Relaxed structures: Sr2HFCl2

In Sr2HFCl2, every Sr atom was replaced by Ca or Ba. Each began in the structure of Sr2HFCl2, and the atoms and the lattice relaxed within its symmetry.

Sr2HFCl2 (P-4m2), relaxed in optPBE-vdW (VASP):
{"group": "P-4m2", "cell": {"a": 4.149, "c": 7.024}, "sites": [["Cl", "2g", 0, 0.5, 0.6457], ["F", "1b", 0.5, 0.5, 0], ["H", "1a", 0, 0, 0], ["Sr", "2g", 0, 0.5, 0.2011]]}

Sr2HFCl2 (P-4m2), relaxed in TPSS (VASP):
{"group": "P-4m2", "cell": {"a": 4.134, "c": 6.958}, "sites": [["Cl", "2g", 0, 0.5, 0.6476], ["F", "1b", 0.5, 0.5, 0], ["H", "1a", 0, 0, 0], ["Sr", "2g", 0, 0.5, 0.1997]]}

Sr2HFCl2 (P-4m2), relaxed in HSE12 (our DFT code):
{"group": "P-4m2", "cell": {"a": 4.124, "c": 6.959}, "sites": [["Cl", "2g", 0, 0.5, 0.647], ["F", "1b", 0.5, 0.5, 0], ["H", "1a", 0, 0, 0], ["Sr", "2g", 0, 0.5, 0.1996]]}

Ca2HFCl2 (P-4m2), relaxed in PBEsol (our DFT code):
{"group": "P-4m2", "cell": {"a": 3.818, "c": 6.74}, "sites": [["Ca", "2g", 0, 0.5, 0.1938], ["Cl", "2g", 0, 0.5, 0.6473], ["F", "1b", 0.5, 0.5, 0], ["H", "1a", 0, 0, 0]]}

Ca2HFCl2 (P-4m2), relaxed in optPBE-vdW (VASP):
{"group": "P-4m2", "cell": {"a": 3.879, "c": 6.902}, "sites": [["Ca", "2g", 0, 0.5, 0.1933], ["Cl", "2g", 0, 0.5, 0.6476], ["F", "1b", 0.5, 0.5, 0], ["H", "1a", 0, 0, 0]]}

Ca2HFCl2 (P-4m2), relaxed in TPSS (VASP):
{"group": "P-4m2", "cell": {"a": 3.855, "c": 6.839}, "sites": [["Ca", "2g", 0, 0.5, 0.192], ["Cl", "2g", 0, 0.5, 0.6488], ["F", "1b", 0.5, 0.5, 0], ["H", "1a", 0, 0, 0]]}

Ca2HFCl2 (P-4m2), relaxed in HSE12 (our DFT code):
{"group": "P-4m2", "cell": {"a": 3.85, "c": 6.912}, "sites": [["Ca", "2g", 0, 0.5, 0.1904], ["Cl", "2g", 0, 0.5, 0.6504], ["F", "1b", 0.5, 0.5, 0], ["H", "1a", 0, 0, 0]]}

Ca2HFCl2 (P-4m2), relaxed in HSE06 (VASP):
{"group": "P-4m2", "cell": {"a": 3.863, "c": 6.912}, "sites": [["Ca", "2g", 0, 0.5, 0.1913], ["Cl", "2g", 0, 0.5, 0.6497], ["F", "1b", 0.5, 0.5, 0], ["H", "1a", 0, 0, 0]]}

Ba2HFCl2 (P-4m2), relaxed in optPBE-vdW (VASP):
{"group": "P-4m2", "cell": {"a": 4.416, "c": 7.279}, "sites": [["Ba", "2g", 0, 0.5, 0.2056], ["Cl", "2g", 0, 0.5, 0.6501], ["F", "1b", 0.5, 0.5, 0], ["H", "1a", 0, 0, 0]]}

Ba2HFCl2 (P-4m2), relaxed in TPSS (VASP):
{"group": "P-4m2", "cell": {"a": 4.41, "c": 7.184}, "sites": [["Ba", "2g", 0, 0.5, 0.2041], ["Cl", "2g", 0, 0.5, 0.6538], ["F", "1b", 0.5, 0.5, 0], ["H", "1a", 0, 0, 0]]}

Ba2HFCl2 (P-4m2), relaxed in HSE12 (our DFT code):
{"group": "P-4m2", "cell": {"a": 4.402, "c": 7.218}, "sites": [["Ba", "2g", 0, 0.5, 0.2044], ["Cl", "2g", 0, 0.5, 0.6515], ["F", "1b", 0.5, 0.5, 0], ["H", "1a", 0, 0, 0]]}

Ba2HFCl2 (P-4m2), relaxed in HSE06 (VASP):
{"group": "P-4m2", "cell": {"a": 4.407, "c": 7.228}, "sites": [["Ba", "2g", 0, 0.5, 0.2045], ["Cl", "2g", 0, 0.5, 0.6514], ["F", "1b", 0.5, 0.5, 0], ["H", "1a", 0, 0, 0]]}

Ba2HFCl2 (P-4m2), held on the lattice of Sr2HFCl2, relaxed in r2SCAN (our DFT code):
{"group": "P-4m2", "cell": {"a": 4.12, "c": 6.955}, "sites": [["Ba", "2g", 0, 0.5, 0.2104], ["Cl", "2g", 0, 0.5, 0.6483], ["F", "1b", 0.5, 0.5, 0], ["H", "1a", 0, 0, 0]]}

Ba2HFCl2 (P-4m2), held on the lattice of Sr2HFCl2, relaxed in PBEsol (our DFT code):
{"group": "P-4m2", "cell": {"a": 4.076, "c": 6.865}, "sites": [["Ba", "2g", 0, 0.5, 0.2117], ["Cl", "2g", 0, 0.5, 0.6491], ["F", "1b", 0.5, 0.5, 0], ["H", "1a", 0, 0, 0]]}

Ba2HFCl2 (P-4m2), held on the lattice of Sr2HFCl2, relaxed in optPBE-vdW (VASP):
{"group": "P-4m2", "cell": {"a": 4.149, "c": 7.024}, "sites": [["Ba", "2g", 0, 0.5, 0.2107], ["Cl", "2g", 0, 0.5, 0.647], ["F", "1b", 0.5, 0.5, 0], ["H", "1a", 0, 0, 0]]}

Ba2HFCl2 (P-4m2), held on the lattice of Sr2HFCl2, relaxed in TPSS (VASP):
{"group": "P-4m2", "cell": {"a": 4.134, "c": 6.959}, "sites": [["Ba", "2g", 0, 0.5, 0.2103], ["Cl", "2g", 0, 0.5, 0.6492], ["F", "1b", 0.5, 0.5, 0], ["H", "1a", 0, 0, 0]]}

Ba2HFCl2 (P-4m2), held on the lattice of Sr2HFCl2, relaxed in HSE12 (our DFT code):
{"group": "P-4m2", "cell": {"a": 4.124, "c": 6.959}, "sites": [["Ba", "2g", 0, 0.5, 0.2102], ["Cl", "2g", 0, 0.5, 0.6479], ["F", "1b", 0.5, 0.5, 0], ["H", "1a", 0, 0, 0]]}

Ba2HFCl2 (P-4m2), held on the lattice of Sr2HFCl2, relaxed in HSE06 (VASP):
{"group": "P-4m2", "cell": {"a": 4.135, "c": 6.98}, "sites": [["Ba", "2g", 0, 0.5, 0.2102], ["Cl", "2g", 0, 0.5, 0.6479], ["F", "1b", 0.5, 0.5, 0], ["H", "1a", 0, 0, 0]]}
